Ta2Co3Si (P63/mmc)

The starting structure is Materials Project mp-1217775.

VASP relaxed the atoms and the lattice in PBE, with PBE PAW potentials (Si, Co, Ta_pv), a 520 eV cutoff, Gaussian smearing of 0.1 eV and 6×6×4 k-points along the computed cell's own vectors. The spins are collinear and spin–orbit coupling is left out, so no moment has an orbital part. An atom's moment is the part within a sphere round it, so the atoms' moments needn't add up to the cell's.

Computing times, on virtual CPUs of a shared Intel Xeon server
Method | k-points | Work | Runs | Total CPU time
PBE (VASP) | 6×6×4 | 1 cell of 12 atoms, relaxed | 5 | 2 h
A total includes any relaxation, mostly from another method's geometry, and further runs for band edges, spin states, other properties or references, whose cells and meshes can differ.

The PBE formation energy is against the pure elements, each relaxed by the same method, and has no fitted corrections. In a test on known compounds, such values lay typically 0.05 eV per atom from measured enthalpies, and over 0.18 in one case of ten. It doesn't show whether the crystal is stable against other compounds.

The crystal is hexagonal (P63/mmc). Its 12-atom cell in JSON:
{"lattice_angstrom": [[4.8463, 0.0, 0.0], [-2.4231, 4.197, 0.0], [0.0, 0.0, 7.5429]], "species": ["Si", "Si", "Co", "Co", "Co", "Co", "Co", "Co", "Ta", "Ta", "Ta", "Ta"], "fractional": [[0.0, 0.0, 0.0], [0.0, 0.0, 0.5], [0.1695, 0.339, 0.75], [0.661, 0.8305, 0.75], [0.1695, 0.8305, 0.75], [0.8305, 0.661, 0.25], [0.339, 0.1695, 0.25], [0.8305, 0.1695, 0.25], [0.6667, 0.3333, 0.9404], [0.3333, 0.6667, 0.0596], [0.3333, 0.6667, 0.4404], [0.6667, 0.3333, 0.5596]]}

Spin moments in μB, in the same order of atoms:
PBE: 0.00 0.00 0.00 0.00 0.00 0.00 0.00 0.00 0.00 0.00 0.00 0.00

Net spin moment of the 12-atom cell: PBE gives 0.00 μB
Formation energy: PBE gives −0.501 eV/atom
Volume: PBE gives 12.79 Å³ per atom

In PBE the state given has no atom with a moment of 0.1 μB or more, and no gap or one of under 0.1 eV. Its spins started with sizes of 2.5 μB on Co. The crystal was first relaxed from a start with parallel spins, and two other patterns of signs were then tried at that geometry. Both ended with much the same moments as the first. An order that wasn't tried may lie lower. The relaxation kept the symmetry of the atoms and their starting spins. Any distortions of under 0.02 Å were then averaged out.